Relaxed structures: CoNi3Si8

One point defect at a time was put into CoNi3Si8: Si vacancy (next to 2 Co, 2 Ni and 6 Si); Ni vacancy (site 1 of 2). The perfect cell has 24 atoms. Its lattice was held, and the atoms relaxed.

CoNi3Si8 (Cmmm), relaxed in PBEsol (GPAW):
{"group": "Cmmm", "cell": {"a": 7.585, "b": 10.72, "c": 3.798}, "sites": [["Co", "2c", 0, 0.5, 0.5], ["Ni", "2d", 0, 0, 0.5], ["Ni", "4e", 0.25, 0.25, 0], ["Si", "4i", 0, 0.126, 0], ["Si", "4i", 0, 0.3779, 0], ["Si", "8q", 0.2461, 0.3758, 0.5]]}

A neutral Si vacancy (next to 2 Co, 2 Ni and 6 Si) in CoNi3Si8 (Cmmm), 24-atom cell, relaxed in PBEsol (GPAW):
23
Lattice="-3.7925 5.3601 -3.7983 3.7925 -5.3601 -3.7983 -3.7925 -5.3601 -3.7983" pbc="T T T"
Ni -3.793 -5.344 -9.494
Ni -1.889 -8.028 -7.597
Si -3.793 -4.002 -7.597
Ni -1.898 -2.681 -7.597
Si -3.793 -1.264 -7.597
Si -1.883 -6.695 -5.695
Si 1.883 -6.695 -5.695
Co 0 -5.402 -5.743
Ni -3.793 -5.344 -5.7
Si -1.832 -4.03 -5.67
Si 1.832 -4.03 -5.67
Si -5.676 -1.335 -5.7
Si -1.909 -1.335 -5.7
Co -3.793 -0.042 -5.652
Si -5.625 1.33 -5.725
Si -1.96 1.33 -5.725
Si -3.793 -4.003 -3.798
Ni -1.904 -2.668 -3.798
Si 0 -1.369 -3.798
Si -3.793 -1.318 -3.798
Si -3.793 1.316 -3.798
Ni -1.895 2.679 -3.798
Si -3.793 4.019 -3.798

A neutral Ni vacancy (site 1 of 2) in CoNi3Si8 (Cmmm), 24-atom cell, relaxed in PBEsol (GPAW):
23
Lattice="-3.7925 5.3601 -3.7983 3.7925 -5.3601 -3.7983 -3.7925 -5.3601 -3.7983" pbc="T T T"
Si -1.914 -4.061 -9.496
Si -0.009 -9.391 -7.564
Si -0.002 -6.639 -7.555
Si -3.943 -4.006 -7.637
Si -0.031 -3.973 -7.619
Ni -2.047 -2.694 -7.623
Si -3.866 -1.274 -7.616
Ni -1.875 -8.026 -7.428
Ni 0.035 -0.143 -5.757
Si 1.847 -6.66 -5.687
Co 0.036 -5.237 -5.712
Si -1.898 -3.997 -5.694
Si 1.897 -3.916 -5.688
Si -5.629 -1.432 -5.693
Si -1.95 -1.362 -5.706
Co -3.807 0 -5.681
Si -1.849 -6.657 -5.578
Si -1.894 1.303 -5.593
Si 0.004 -4.008 -3.761
Ni -1.918 -2.672 -3.772
Si 0.002 -1.359 -3.774
Si -3.751 3.882 -3.849
Ni -0.02 0.021 -1.896
